Crystal record: Pd2AsPBr2 (P21)

This crystal was derived from PdPBr (P212121; itself made from PdSe2 by substitution) by replacing 50% of the P by As in an ordered pattern.

Method
VASP relaxed the cell in PBE, with PBE PAW potentials (P, As, Br, Pd), a 450 eV cutoff, Gaussian smearing of 0.1 eV. That geometry also served for the hybrid HSEsol (VASP) and LAK (VASP).

Computing times, on virtual CPUs of a shared server
Method | k-points | One run
PBE (VASP) | 5×5×5 | 4.9 min on 2 CPUs
LAK (VASP) | 5×5×5 | 5.6 min on 4 CPUs
HSEsol (VASP) | 3×3×3 | 8.1 min on 16 CPUs
One run is the wall time to compute the 12-atom cell from scratch, at fixed geometry with those k-points, plus any analysis of its bands, orbitals and charges, which differs between methods.

The HSEsol k-mesh misses a band edge, which was reached by a step of 0.41 eV along the PBE bands. The formation energy's elemental references include the Br2 molecule and orthorhombic P.

Properties
Band gap (eV): PBE gives 0.09, HSEsol gives 0.54, LAK gives 0.19
Formation energy (eV/atom): PBE gives −0.191
Volume per atom (Å³): PBE gives 22.90

The machine-learned potential PET-MAD-S 1.6 has no result, as it relaxes the crystal to another structure.

Structure
data_Pd2AsPBr2
_symmetry_space_group_name_H-M 'P21'
_symmetry_Int_Tables_number 4
_cell_length_a 5.864
_cell_length_b 6.871
_cell_length_c 6.821
_cell_angle_alpha 90
_cell_angle_beta 90.49
_cell_angle_gamma 90
loop_
_atom_site_label
_atom_site_fract_x
_atom_site_fract_y
_atom_site_fract_z
P1 0.3773 0.6188 0.1853
As1 0.1357 0.3824 0.6855
Br1 0.1377 0.0929 0.1364
Br2 0.6401 0.4261 0.3692
Pd1 0.5319 0.9144 0.0968
Pd2 0.0493 0.5655 0.3566